Relaxed structures: Ti7NbC4

Biaxial strain was applied to Ti7NbC4 in the (10-10) plane. Positive strain is tensile. Indices refer to the conventional cell of the ordered crystal (R3m). On the cubic axes of the simpler crystal in which Ti and Nb aren't told apart, (10-10) is of the type {211}. The atoms and the rest of the lattice relaxed, so that the only stress is the imposed one.

Ti7NbC4 (R3m), -2.4% biaxial strain in the (10-10) plane, relaxed in PBE (Quantum ESPRESSO):
{"group": "Cm", "cell": {"a": 10.468, "b": 5.982, "c": 5.977, "beta": 122.72}, "sites": [["C", "2a", 0.3745, 0.5, 0.1258], ["C", "2a", 0.3774, 0.5, 0.6264], ["C", "4b", 0.1252, 0.248, 0.1224], ["Nb", "2a", 0.131, 0.5, 0.3831], ["Ti", "2a", 0.1143, 0, 0.3568], ["Ti", "2a", 0.1164, 0, 0.8704], ["Ti", "2a", 0.1353, 0.5, 0.8921], ["Ti", "4b", 0.366, 0.2548, 0.3655], ["Ti", "4b", 0.3844, 0.2565, 0.8849]]}

Ti7NbC4 (R3m), -1.2% biaxial strain in the (10-10) plane, relaxed in PBE (Quantum ESPRESSO):
{"group": "Cm", "cell": {"a": 10.523, "b": 6.056, "c": 6.043, "beta": 123.91}, "sites": [["C", "2a", 0.3745, 0.5, 0.1257], ["C", "2a", 0.3773, 0.5, 0.6264], ["C", "4b", 0.1253, 0.2481, 0.1226], ["Nb", "2a", 0.1297, 0.5, 0.3777], ["Ti", "2a", 0.1163, 0, 0.3562], ["Ti", "2a", 0.1175, 0, 0.8756], ["Ti", "2a", 0.1331, 0.5, 0.8921], ["Ti", "4b", 0.3676, 0.2581, 0.3672], ["Ti", "4b", 0.3829, 0.2597, 0.8833]]}

Ti7NbC4 (R3m), +1.2% biaxial strain in the (10-10) plane, relaxed in PBE (Quantum ESPRESSO):
{"group": "Cm", "cell": {"a": 10.522, "b": 6.203, "c": 6.182, "beta": 125.34}, "sites": [["C", "2a", 0.3743, 0.5, 0.6231], ["C", "2a", 0.3771, 0.5, 0.1278], ["C", "4b", 0.1254, 0.2483, 0.1279], ["Nb", "2a", 0.1269, 0.5, 0.8879], ["Ti", "2a", 0.1201, 0, 0.3533], ["Ti", "2a", 0.1204, 0, 0.885], ["Ti", "2a", 0.1289, 0.5, 0.3657], ["Ti", "4b", 0.3711, 0.2649, 0.3715], ["Ti", "4b", 0.3796, 0.266, 0.8792]]}

Ti7NbC4 (R3m), +2.4% biaxial strain in the (10-10) plane, relaxed in PBE (Quantum ESPRESSO):
{"group": "Cm", "cell": {"a": 10.441, "b": 6.276, "c": 6.243, "beta": 125.21}, "sites": [["C", "2a", 0.3743, 0.5, 0.6232], ["C", "2a", 0.3771, 0.5, 0.1277], ["C", "4b", 0.1255, 0.2484, 0.1277], ["Nb", "2a", 0.126, 0.5, 0.8912], ["Ti", "2a", 0.1209, 0, 0.3503], ["Ti", "2a", 0.1221, 0, 0.8882], ["Ti", "2a", 0.1273, 0.5, 0.3626], ["Ti", "4b", 0.3724, 0.2679, 0.3728], ["Ti", "4b", 0.3783, 0.2689, 0.8779]]}

Ti7NbC4 (R3m), +2.4% biaxial strain in the (10-10) plane, other dimensions held, relaxed in PBE (Quantum ESPRESSO):
{"group": "Cm", "cell": {"a": 10.616, "b": 6.276, "c": 6.21, "beta": 124.74}, "sites": [["C", "2a", 0.1232, 0, 0.8726], ["C", "2a", 0.1256, 0, 0.3768], ["C", "4b", 0.3746, 0.2516, 0.8723], ["Nb", "2a", 0.3705, 0, 0.1071], ["Ti", "2a", 0.3692, 0, 0.6328], ["Ti", "2a", 0.3813, 0.5, 0.1163], ["Ti", "2a", 0.3825, 0.5, 0.6513], ["Ti", "4b", 0.1181, 0.2322, 0.1187], ["Ti", "4b", 0.1311, 0.2332, 0.6305]]}
